Relaxed structures: Sn3GeSSe7

In a sheet of Sn3GeSSe7, every Sn atom was replaced by Si, Zr or Pb. Each began in the structure of Sn3GeSSe7, and the atoms and the in-plane lattice relaxed within its symmetry.

A sheet of Si3GeSSe7, relaxed in PBEsol (GPAW):
12
Lattice="12.0514 0 0 0 3.4536 0 0 0 16.0307" pbc="T T F"
Se 8.112 0 6.542
Se 4.932 1.727 6.488
Se 1.989 0 6.57
Se 11.055 1.727 6.594
Si 0.016 0 8.024
Ge 5.999 0 7.983
Si 3.015 1.727 8.009
Si 9.056 1.727 8.006
S 3.948 0 9.303
Se 10.054 0 9.458
Se 1.04 1.727 9.456
Se 7.067 1.727 9.484

A sheet of Zr3GeSSe7, relaxed in PBEsol (GPAW):
12
Lattice="12.9213 0 0 0 3.6551 0 0 0 16.3295" pbc="T T F"
Se 8.56 0 6.357
Se 11.932 1.828 6.456
Se 5.256 1.828 6.74
Se 2.286 0 6.791
Ge 6.614 0 7.888
Zr 9.766 1.828 7.939
Zr 0.065 0 8.12
Zr 3.25 1.828 8.623
Se 7.487 1.828 9.45
Se 10.663 0 9.611
S 4.305 0 9.851
Se 0.882 1.828 9.858

A sheet of Pb3GeSSe7, relaxed in PBEsol (GPAW) (doubtful):
12
Lattice="13.2216 0 0 0 3.7986 0 0 0 16.3808" pbc="T T F"
Se 2.173 0 6.391
Se 5.758 1.899 6.57
Se 12.002 1.899 6.554
Se 8.611 0 6.695
Pb 3.409 1.899 8.014
Pb 0.014 0 8.157
Ge 6.575 0 8.186
Pb 9.823 1.899 8.364
S 4.624 0 9.517
Se 1.232 1.899 9.798
Se 7.423 1.899 9.77
Se 11.076 0 9.971

A sheet of Pb3GeSSe7, held on the lattice of Sn3GeSSe7, relaxed in PBEsol (GPAW):
12
Lattice="12.8808 0 0 0 3.7264 0 0 0 16.3828" pbc="T T F"
Se 2.086 0 6.224
Se 11.562 1.863 6.543
Se 5.69 1.863 6.558
Se 8.458 0 6.826
Pb 3.31 1.863 7.874
Pb 0.01 0 8.056
Ge 6.41 0 8.249
Pb 9.584 1.863 8.593
S 4.426 0 9.478
Se 1.212 1.863 9.718
Se 7.167 1.863 9.889
Se 10.928 0 10.107
